Relaxed structures: RuFeP2

In RuFeP2, a fraction x of the Ru atoms was replaced by Os. Every composition used one cell of 8 atoms with 2 of these sites, and the atoms and the lattice relaxed.

RuFeP2 (Pmc21), spin-polarized, relaxed in MS-B86bl (VASP):
{"group": "Pmc2_1", "cell": {"a": 3.065, "b": 5.98, "c": 5.335}, "sites": [["Fe", "2a", 0, 0.0338, 0.0023], ["P", "2a", 0, 0.3013, 0.3119], ["P", "2b", 0.5, 0.1714, 0.6873], ["Ru", "2b", 0.5, 0.4398, 0.9955]]}

RuFeP2 (Pmc21), spin-polarized, relaxed in HSE06 (our DFT code) (doubtful):
{"group": "Pmc2_1", "cell": {"a": 3.076, "b": 5.909, "c": 5.329}, "sites": [["Fe", "2a", 0, 0.0346, 0.9985], ["P", "2a", 0, 0.3041, 0.313], ["P", "2b", 0.5, 0.1723, 0.6869], ["Ru", "2b", 0.5, 0.4392, 0.9986]]}

OsRuFe2P4 (Pm), spin-polarized, relaxed in PBEsol (our DFT code):
{"group": "Pm", "cell": {"a": 5.312, "b": 3.055, "c": 5.971, "beta": 90.17}, "sites": [["Fe", "1a", 0.4996, 0, 0.0306], ["Fe", "1a", 0.9993, 0, 0.9687], ["Os", "1b", 0.0036, 0.5, 0.5641], ["P", "1a", 0.1898, 0, 0.2982], ["P", "1a", 0.6875, 0, 0.7007], ["P", "1b", 0.3115, 0.5, 0.8355], ["P", "1b", 0.8109, 0.5, 0.1667], ["Ru", "1b", 0.5037, 0.5, 0.4354]]}

OsRuFe2P4 (Pm), spin-polarized, relaxed in MS-B86bl (VASP):
{"group": "Pm", "cell": {"a": 5.347, "b": 3.074, "c": 5.987, "beta": 90.23}, "sites": [["Fe", "1a", 0.4977, 0, 0.0316], ["Fe", "1a", 0.9971, 0, 0.9685], ["Os", "1b", 0.0042, 0.5, 0.5623], ["P", "1a", 0.1901, 0, 0.3003], ["P", "1a", 0.6862, 0, 0.6981], ["P", "1b", 0.3131, 0.5, 0.8308], ["P", "1b", 0.813, 0.5, 0.1711], ["Ru", "1b", 0.5045, 0.5, 0.4373]]}

OsRuFe2P4 (Pm), spin-polarized, relaxed in HSE06 (our DFT code) (doubtful):
{"group": "Pm", "cell": {"a": 5.355, "b": 3.055, "c": 5.958, "beta": 90.33}, "sites": [["Fe", "1a", 0.4979, 0, 0.0327], ["Fe", "1a", 0.9965, 0, 0.9696], ["Os", "1b", 0.0058, 0.5, 0.5612], ["P", "1a", 0.1896, 0, 0.3018], ["P", "1a", 0.6849, 0, 0.6968], ["P", "1b", 0.3127, 0.5, 0.829], ["P", "1b", 0.8128, 0.5, 0.1716], ["Ru", "1b", 0.5059, 0.5, 0.4374]]}

OsFeP2 (Pmc21), relaxed in PBEsol (our DFT code):
{"group": "Pmc2_1", "cell": {"a": 3.062, "b": 5.987, "c": 5.327}, "sites": [["Fe", "2a", 0, 0.0286, 0.0016], ["Os", "2b", 0.5, 0.4333, 0.9947], ["P", "2a", 0, 0.2985, 0.3119], ["P", "2b", 0.5, 0.1631, 0.6888]]}

OsFeP2 (Pmc21), relaxed in MS-B86bl (VASP):
{"group": "Pmc2_1", "cell": {"a": 3.084, "b": 5.999, "c": 5.339}, "sites": [["Fe", "2a", 0, 0.0272, 0.0037], ["Os", "2b", 0.5, 0.4329, 0.995], ["P", "2a", 0, 0.2991, 0.3126], ["P", "2b", 0.5, 0.1652, 0.6856]]}

OsFeP2 (Pmc21), relaxed in HSE06 (our DFT code):
{"group": "Pmc2_1", "cell": {"a": 3.063, "b": 5.972, "c": 5.323}, "sites": [["Fe", "2a", 0, 0.0234, 0.0076], ["Os", "2b", 0.5, 0.4303, 0.9953], ["P", "2a", 0, 0.2973, 0.3127], ["P", "2b", 0.5, 0.168, 0.6814]]}
